Relaxed structures: TaNb2W3

In TaNb2W3, every Nb atom was replaced by Ti or Mo. Each began in the structure of TaNb2W3, and the atoms and the lattice relaxed within its symmetry.

TaNb2W3 (P4/mmm), relaxed in optB88-vdW (VASP):
{"group": "P4/mmm", "cell": {"a": 3.238, "c": 9.713}, "sites": [["Nb", "2g", 0, 0, 0.3333], ["Ta", "1a", 0, 0, 0], ["W", "1d", 0.5, 0.5, 0.5], ["W", "2h", 0.5, 0.5, 0.1671]]}

TaNb2W3 (P4/mmm), relaxed in vdW-DF2 (VASP):
{"group": "P4/mmm", "cell": {"a": 3.303, "c": 9.911}, "sites": [["Nb", "2g", 0, 0, 0.3332], ["Ta", "1a", 0, 0, 0], ["W", "1d", 0.5, 0.5, 0.5], ["W", "2h", 0.5, 0.5, 0.1671]]}

TaNb2W3 (P4/mmm), relaxed in SCAN (VASP):
{"group": "P4/mmm", "cell": {"a": 3.213, "c": 9.634}, "sites": [["Nb", "2g", 0, 0, 0.3331], ["Ta", "1a", 0, 0, 0], ["W", "1d", 0.5, 0.5, 0.5], ["W", "2h", 0.5, 0.5, 0.1655]]}

TaNb2W3 (P4/mmm), relaxed in HSE06 (our DFT code):
{"group": "P4/mmm", "cell": {"a": 3.217, "c": 9.664}, "sites": [["Nb", "2g", 0, 0, 0.3332], ["Ta", "1a", 0, 0, 0], ["W", "1d", 0.5, 0.5, 0.5], ["W", "2h", 0.5, 0.5, 0.1676]]}

TaTi2W3 (P4/mmm), relaxed in PBEsol (our DFT code):
{"group": "P4/mmm", "cell": {"a": 3.169, "c": 9.478}, "sites": [["Ta", "1a", 0, 0, 0], ["Ti", "2g", 0, 0, 0.336], ["W", "1d", 0.5, 0.5, 0.5], ["W", "2h", 0.5, 0.5, 0.17]]}

TaTi2W3 (P4/mmm), relaxed in vdW-DF2 (VASP):
{"group": "P4/mmm", "cell": {"a": 3.265, "c": 9.748}, "sites": [["Ta", "1a", 0, 0, 0], ["Ti", "2g", 0, 0, 0.3362], ["W", "1d", 0.5, 0.5, 0.5], ["W", "2h", 0.5, 0.5, 0.1706]]}

TaTi2W3 (P4/mmm), relaxed in SCAN (VASP):
{"group": "P4/mmm", "cell": {"a": 3.169, "c": 9.473}, "sites": [["Ta", "1a", 0, 0, 0], ["Ti", "2g", 0, 0, 0.336], ["W", "1d", 0.5, 0.5, 0.5], ["W", "2h", 0.5, 0.5, 0.168]]}

TaTi2W3 (P4/mmm), relaxed in HSE06 (our DFT code):
{"group": "P4/mmm", "cell": {"a": 3.193, "c": 9.514}, "sites": [["Ta", "1a", 0, 0, 0], ["Ti", "2g", 0, 0, 0.3365], ["W", "1d", 0.5, 0.5, 0.5], ["W", "2h", 0.5, 0.5, 0.1694]]}

TaMo2W3 (P4/mmm), relaxed in PBEsol (our DFT code):
{"group": "P4/mmm", "cell": {"a": 3.162, "c": 9.512}, "sites": [["Mo", "2g", 0, 0, 0.3352], ["Ta", "1a", 0, 0, 0], ["W", "1d", 0.5, 0.5, 0.5], ["W", "2h", 0.5, 0.5, 0.172]]}

TaMo2W3 (P4/mmm), relaxed in optB88-vdW (VASP):
{"group": "P4/mmm", "cell": {"a": 3.193, "c": 9.609}, "sites": [["Mo", "2g", 0, 0, 0.3352], ["Ta", "1a", 0, 0, 0], ["W", "1d", 0.5, 0.5, 0.5], ["W", "2h", 0.5, 0.5, 0.1719]]}

TaMo2W3 (P4/mmm), relaxed in vdW-DF2 (VASP):
{"group": "P4/mmm", "cell": {"a": 3.256, "c": 9.792}, "sites": [["Mo", "2g", 0, 0, 0.3352], ["Ta", "1a", 0, 0, 0], ["W", "1d", 0.5, 0.5, 0.5], ["W", "2h", 0.5, 0.5, 0.172]]}

TaMo2W3 (P4/mmm), relaxed in SCAN (VASP):
{"group": "P4/mmm", "cell": {"a": 3.158, "c": 9.505}, "sites": [["Mo", "2g", 0, 0, 0.3349], ["Ta", "1a", 0, 0, 0], ["W", "1d", 0.5, 0.5, 0.5], ["W", "2h", 0.5, 0.5, 0.1716]]}

TaMo2W3 (P4/mmm), relaxed in HSE06 (our DFT code):
{"group": "P4/mmm", "cell": {"a": 3.171, "c": 9.536}, "sites": [["Mo", "2g", 0, 0, 0.3354], ["Ta", "1a", 0, 0, 0], ["W", "1d", 0.5, 0.5, 0.5], ["W", "2h", 0.5, 0.5, 0.1729]]}

TaMo2W3 (P4/mmm), held on the lattice of TaNb2W3, relaxed in r2SCAN (our DFT code):
{"group": "P4/mmm", "cell": {"a": 3.227, "c": 9.68}, "sites": [["Mo", "2g", 0, 0, 0.3351], ["Ta", "1a", 0, 0, 0], ["W", "1d", 0.5, 0.5, 0.5], ["W", "2h", 0.5, 0.5, 0.1726]]}

TaMo2W3 (P4/mmm), held on the lattice of TaNb2W3, relaxed in PBEsol (our DFT code):
{"group": "P4/mmm", "cell": {"a": 3.207, "c": 9.618}, "sites": [["Mo", "2g", 0, 0, 0.3353], ["Ta", "1a", 0, 0, 0], ["W", "1d", 0.5, 0.5, 0.5], ["W", "2h", 0.5, 0.5, 0.1723]]}

TaMo2W3 (P4/mmm), held on the lattice of TaNb2W3, relaxed in vdW-DF2 (VASP):
{"group": "P4/mmm", "cell": {"a": 3.303, "c": 9.911}, "sites": [["Mo", "2g", 0, 0, 0.3352], ["Ta", "1a", 0, 0, 0], ["W", "1d", 0.5, 0.5, 0.5], ["W", "2h", 0.5, 0.5, 0.1721]]}

TaMo2W3 (P4/mmm), held on the lattice of TaNb2W3, relaxed in SCAN (VASP):
{"group": "P4/mmm", "cell": {"a": 3.212, "c": 9.635}, "sites": [["Mo", "2g", 0, 0, 0.3349], ["Ta", "1a", 0, 0, 0], ["W", "1d", 0.5, 0.5, 0.5], ["W", "2h", 0.5, 0.5, 0.172]]}

TaMo2W3 (P4/mmm), held on the lattice of TaNb2W3, relaxed in HSE06 (our DFT code):
{"group": "P4/mmm", "cell": {"a": 3.218, "c": 9.659}, "sites": [["Mo", "2g", 0, 0, 0.3354], ["Ta", "1a", 0, 0, 0], ["W", "1d", 0.5, 0.5, 0.5], ["W", "2h", 0.5, 0.5, 0.1733]]}
